Relaxed structures: GaAs

In GaAs, one Ga atom in 16 was replaced by Fe, Cd or Pb. All runs used one cell of 32 atoms, in which the atoms and the lattice relaxed.

GaAs (Pa-3), relaxed in BEEF-vdW (VASP):
{"group": "Pa-3", "cell": {"a": 7.107}, "sites": [["As", "8c", 0.1424, 0.1424, 0.1424], ["Ga", "8c", 0.1577, 0.6577, 0.8423]]}

Fe substituting for Ga in GaAs (Pa-3), 1 in 16, spin-polarized, relaxed in r2SCAN (VASP):
{"group": "R3", "cell": {"a": 9.857, "c": 23.968}, "sites": [["As", "3a", 0, 0, 0.1782], ["As", "3a", 0, 0, 0.3208], ["As", "3a", 0, 0, 0.6799], ["As", "3a", 0, 0, 0.8243], ["As", "9b", 0.0217, 0.2586, 0.9393], ["As", "9b", 0.0227, 0.2618, 0.4404], ["As", "9b", 0.0957, 0.6902, 0.2263], ["As", "9b", 0.096, 0.6924, 0.7262], ["Fe", "3a", 0, 0, 0.9248], ["Ga", "3a", 0, 0, 0.0772], ["Ga", "3a", 0, 0, 0.4217], ["Ga", "3a", 0, 0, 0.579], ["Ga", "9b", 0.0407, 0.2708, 0.6918], ["Ga", "9b", 0.0432, 0.2705, 0.1931], ["Ga", "9b", 0.1046, 0.7108, 0.9735], ["Ga", "9b", 0.106, 0.7102, 0.4742]]}

Fe substituting for Ga in GaAs (Pa-3), 1 in 16, spin-polarized, relaxed in PBEsol (GPAW) (doubtful):
{"group": "R3", "cell": {"a": 9.835, "c": 23.834}, "sites": [["As", "3a", 0, 0, 0.1771], ["As", "3a", 0, 0, 0.3178], ["As", "3a", 0, 0, 0.6846], ["As", "3a", 0, 0, 0.8324], ["As", "9b", 0.0147, 0.2495, 0.9372], ["As", "9b", 0.0173, 0.2594, 0.4393], ["As", "9b", 0.0923, 0.6884, 0.7266], ["As", "9b", 0.095, 0.686, 0.2267], ["Fe", "3a", 0, 0, 0.9313], ["Ga", "3a", 0, 0, 0.0734], ["Ga", "3a", 0, 0, 0.4207], ["Ga", "3a", 0, 0, 0.5817], ["Ga", "9b", 0.0411, 0.2723, 0.6905], ["Ga", "9b", 0.0433, 0.2699, 0.1931], ["Ga", "9b", 0.1053, 0.7134, 0.9726], ["Ga", "9b", 0.1104, 0.7117, 0.4743]]}

Fe substituting for Ga in GaAs (Pa-3), 1 in 16, spin-polarized, relaxed in BEEF-vdW (VASP):
{"group": "R3", "cell": {"a": 10.056, "c": 24.401}, "sites": [["As", "3a", 0, 0, 0.1781], ["As", "3a", 0, 0, 0.3203], ["As", "3a", 0, 0, 0.6812], ["As", "3a", 0, 0, 0.8272], ["As", "9b", 0.0204, 0.2549, 0.9385], ["As", "9b", 0.0213, 0.2615, 0.4401], ["As", "9b", 0.0955, 0.692, 0.7262], ["As", "9b", 0.0959, 0.6896, 0.2263], ["Fe", "3a", 0, 0, 0.9261], ["Ga", "3a", 0, 0, 0.0766], ["Ga", "3a", 0, 0, 0.4215], ["Ga", "3a", 0, 0, 0.5799], ["Ga", "9b", 0.0415, 0.2719, 0.6912], ["Ga", "9b", 0.0436, 0.2706, 0.1934], ["Ga", "9b", 0.1052, 0.7123, 0.9731], ["Ga", "9b", 0.1075, 0.7115, 0.4741]]}

Cd substituting for Ga in GaAs (Pa-3), 1 in 16, relaxed in r2SCAN (VASP):
{"group": "R3", "cell": {"a": 9.914, "c": 23.976}, "sites": [["As", "3a", 0, 0, 0.1784], ["As", "3a", 0, 0, 0.3206], ["As", "3a", 0, 0, 0.6816], ["As", "3a", 0, 0, 0.8151], ["As", "9b", 0.0215, 0.2599, 0.4409], ["As", "9b", 0.0236, 0.2741, 0.9403], ["As", "9b", 0.0902, 0.6831, 0.2266], ["As", "9b", 0.0971, 0.6935, 0.7256], ["Cd", "3a", 0, 0, 0.9261], ["Ga", "3a", 0, 0, 0.0772], ["Ga", "3a", 0, 0, 0.4218], ["Ga", "3a", 0, 0, 0.5791], ["Ga", "9b", 0.0383, 0.2692, 0.6927], ["Ga", "9b", 0.0514, 0.2721, 0.1934], ["Ga", "9b", 0.1072, 0.7119, 0.9737], ["Ga", "9b", 0.1081, 0.7111, 0.4734]]}

Cd substituting for Ga in GaAs (Pa-3), 1 in 16, relaxed in PBEsol (GPAW):
{"group": "R3", "cell": {"a": 9.907, "c": 23.953}, "sites": [["As", "3a", 0, 0, 0.1799], ["As", "3a", 0, 0, 0.3186], ["As", "3a", 0, 0, 0.684], ["As", "3a", 0, 0, 0.8138], ["As", "9b", 0.0168, 0.2575, 0.4403], ["As", "9b", 0.0192, 0.2695, 0.9395], ["As", "9b", 0.0886, 0.6784, 0.2274], ["As", "9b", 0.0949, 0.6894, 0.7262], ["Cd", "3a", 0, 0, 0.9249], ["Ga", "3a", 0, 0, 0.0774], ["Ga", "3a", 0, 0, 0.4211], ["Ga", "3a", 0, 0, 0.5802], ["Ga", "9b", 0.0398, 0.2703, 0.6928], ["Ga", "9b", 0.0532, 0.2731, 0.1937], ["Ga", "9b", 0.1077, 0.7132, 0.9735], ["Ga", "9b", 0.1084, 0.7129, 0.4732]]}

Cd substituting for Ga in GaAs (Pa-3), 1 in 16, relaxed in BEEF-vdW (VASP):
{"group": "R3", "cell": {"a": 10.125, "c": 24.472}, "sites": [["As", "3a", 0, 0, 0.1783], ["As", "3a", 0, 0, 0.3206], ["As", "3a", 0, 0, 0.6823], ["As", "3a", 0, 0, 0.8144], ["As", "9b", 0.0215, 0.26, 0.441], ["As", "9b", 0.0238, 0.274, 0.9402], ["As", "9b", 0.0901, 0.683, 0.2267], ["As", "9b", 0.0972, 0.6936, 0.7256], ["Cd", "3a", 0, 0, 0.9257], ["Ga", "3a", 0, 0, 0.0773], ["Ga", "3a", 0, 0, 0.4217], ["Ga", "3a", 0, 0, 0.5796], ["Ga", "9b", 0.0385, 0.2697, 0.6927], ["Ga", "9b", 0.052, 0.2722, 0.1935], ["Ga", "9b", 0.1072, 0.712, 0.9737], ["Ga", "9b", 0.1076, 0.7112, 0.4733]]}

Pb substituting for Ga in GaAs (Pa-3), 1 in 16, relaxed in r2SCAN (VASP):
{"group": "R3", "cell": {"a": 9.976, "c": 24.075}, "sites": [["As", "3a", 0, 0, 0.1757], ["As", "3a", 0, 0, 0.3205], ["As", "3a", 0, 0, 0.68], ["As", "3a", 0, 0, 0.8212], ["As", "9b", 0.0229, 0.2593, 0.4407], ["As", "9b", 0.0292, 0.2931, 0.9402], ["As", "9b", 0.0883, 0.6806, 0.2265], ["As", "9b", 0.098, 0.6967, 0.7251], ["Ga", "3a", 0, 0, 0.0756], ["Ga", "3a", 0, 0, 0.4206], ["Ga", "3a", 0, 0, 0.5792], ["Ga", "9b", 0.0359, 0.2659, 0.6935], ["Ga", "9b", 0.0586, 0.2717, 0.1906], ["Ga", "9b", 0.106, 0.7083, 0.9741], ["Ga", "9b", 0.1098, 0.7123, 0.4734], ["Pb", "3a", 0, 0, 0.9347]]}

Pb substituting for Ga in GaAs (Pa-3), 1 in 16, relaxed in PBEsol (GPAW):
{"group": "R3", "cell": {"a": 9.973, "c": 23.966}, "sites": [["As", "3a", 0, 0, 0.1768], ["As", "3a", 0, 0, 0.3162], ["As", "3a", 0, 0, 0.6835], ["As", "3a", 0, 0, 0.8241], ["As", "9b", 0.0166, 0.2552, 0.4394], ["As", "9b", 0.0246, 0.2906, 0.9384], ["As", "9b", 0.0849, 0.671, 0.2277], ["As", "9b", 0.0954, 0.6931, 0.7261], ["Ga", "3a", 0, 0, 0.0749], ["Ga", "3a", 0, 0, 0.4181], ["Ga", "3a", 0, 0, 0.5808], ["Ga", "9b", 0.0371, 0.2673, 0.6931], ["Ga", "9b", 0.0593, 0.4586, 0.857], ["Ga", "9b", 0.106, 0.71, 0.9737], ["Ga", "9b", 0.1138, 0.7162, 0.4732], ["Pb", "3a", 0, 0, 0.9398]]}

Pb substituting for Ga in GaAs (Pa-3), 1 in 16, relaxed in BEEF-vdW (VASP):
{"group": "R3", "cell": {"a": 10.18, "c": 24.632}, "sites": [["As", "3a", 0, 0, 0.1768], ["As", "3a", 0, 0, 0.3205], ["As", "3a", 0, 0, 0.6801], ["As", "3a", 0, 0, 0.8182], ["As", "9b", 0.0229, 0.2594, 0.4409], ["As", "9b", 0.0271, 0.2917, 0.9404], ["As", "9b", 0.0873, 0.6794, 0.2268], ["As", "9b", 0.0983, 0.6955, 0.7251], ["Ga", "3a", 0, 0, 0.0772], ["Ga", "3a", 0, 0, 0.4205], ["Ga", "3a", 0, 0, 0.5794], ["Ga", "9b", 0.037, 0.2663, 0.694], ["Ga", "9b", 0.0599, 0.2727, 0.191], ["Ga", "9b", 0.1068, 0.7104, 0.974], ["Ga", "9b", 0.1084, 0.7119, 0.4732], ["Pb", "3a", 0, 0, 0.9312]]}
